Relaxed structures: In7PAs6

Biaxial strain was applied to In7PAs6 in the (11-20) plane. Positive strain is tensile. Indices refer to the conventional cell of the ordered crystal (R3). On the cubic axes of the simpler crystal in which P and As aren't told apart, (11-20) is of the type {321}. The atoms and the rest of the lattice relaxed, so that the only stress is the imposed one.

In7PAs6 (R3), relaxed in r2SCAN+D3(BJ)-ATM:
{"group": "R3", "cell": {"a": 11.328, "c": 10.488}, "sites": [["As", "9b", 0.0485, 0.2387, 0.6683], ["As", "9b", 0.1434, 0.7151, 0.9983], ["In", "3a", 0, 0, 0.2442], ["In", "9b", 0.046, 0.2327, 0.9194], ["In", "9b", 0.1438, 0.7149, 0.2492], ["P", "3a", 0, 0, 0.0001]]}

In7PAs6 (R3), -1.5% biaxial strain in the (11-20) plane, relaxed in PBEsol:
14
Lattice="1.2046 -4.5771 -5.7481 1.2316 -4.5363 5.721 -7.3072 -0.0002 -0.0175" pbc="T T T"
In -3.725 -4.911 -4.947
As -3.677 -5.869 -2.497
In -1.224 -6.188 -1.658
As -0.001 -3.88 -1.667
In -4.865 -4.239 -0.83
As -3.65 -1.928 -0.836
P 2.435 -9.106 -0.033
In -1.188 -2.235 -0.004
As -1.22 -7.166 0.776
In 1.244 -7.535 1.578
As -4.876 -5.208 1.61
In -2.419 -5.529 2.432
As -1.196 -3.222 2.434
In -6.079 -3.614 3.315

In7PAs6 (R3), +1.5% biaxial strain in the (11-20) plane, relaxed in PBEsol:
14
Lattice="1.2708 -4.6764 -5.5881 1.2396 -4.7145 5.6127 -7.5297 -0.0002 0.0208" pbc="T T T"
In -3.817 -5.005 -4.793
As -3.773 -6.05 -2.364
In -1.256 -6.347 -1.584
As 0.009 -4.01 -1.583
In -5.011 -4.342 -0.77
As -3.754 -2.001 -0.766
In -1.225 -2.28 0.004
P 0 -0.008 0.006
As -1.259 -7.41 0.829
In 1.271 -7.756 1.575
As -5.028 -5.4 1.647
In -2.508 -5.697 2.412
As -1.246 -3.358 2.419
In -6.285 -3.726 3.275

In7PAs6 (R3), +3% biaxial strain in the (11-20) plane, relaxed in PBEsol:
14
Lattice="1.3061 -4.7284 -5.5189 1.2414 -4.8013 5.5657 -7.641 -0.0002 0.0436" pbc="T T T"
In -3.86 -5.057 -4.722
As -3.821 -6.139 -2.302
In -1.271 -6.429 -1.549
As 0.015 -4.072 -1.546
In -5.083 -4.396 -0.739
As -3.807 -2.035 -0.733
In -1.243 -2.306 0.009
P 0.001 -0.014 0.011
As -1.279 -7.529 0.854
In 1.285 -7.869 1.575
As -5.105 -5.492 1.668
In -2.553 -5.782 2.407
As -1.272 -3.423 2.414
In -6.388 -3.783 3.263

In7PAs6 (R3), +3% biaxial strain in the (11-20) plane, relaxed in r2SCAN+D3(BJ)-ATM:
14
Lattice="1.3045 -4.7297 -5.5245 1.2426 -4.7972 5.5673 -7.6389 0 0.0417" pbc="T T T"
In -3.857 -5.058 -4.728
As -3.82 -6.137 -2.307
In -1.271 -6.429 -1.554
As 0.015 -4.072 -1.549
In -5.082 -4.396 -0.742
As -3.806 -2.035 -0.736
In -1.243 -2.309 0.008
P 0.001 -0.014 0.01
As -1.278 -7.525 0.851
In 1.284 -7.864 1.574
As -5.103 -5.488 1.666
In -2.551 -5.78 2.406
As -1.271 -3.421 2.414
In -6.386 -3.779 3.26

In7PAs6 (R3), +3% biaxial strain in the (11-20) plane, other dimensions held, relaxed in PBEsol:
14
Lattice="1.2738 -4.7649 -5.666 1.2738 -4.7649 5.666 -7.641 -0.0002 0" pbc="T T T"
In -3.887 -5.095 -4.88
As -3.834 -6.147 -2.42
In -1.279 -6.447 -1.63
As 0.005 -4.076 -1.613
In -5.089 -4.409 -0.81
As -3.812 -2.034 -0.791
In -1.243 -2.314 -0.009
P 0.001 -0.008 0.007
As -1.275 -7.516 0.812
In 1.295 -7.865 1.57
As -5.096 -5.474 1.636
In -2.539 -5.774 2.412
As -1.257 -3.401 2.435
In -6.369 -3.768 3.28
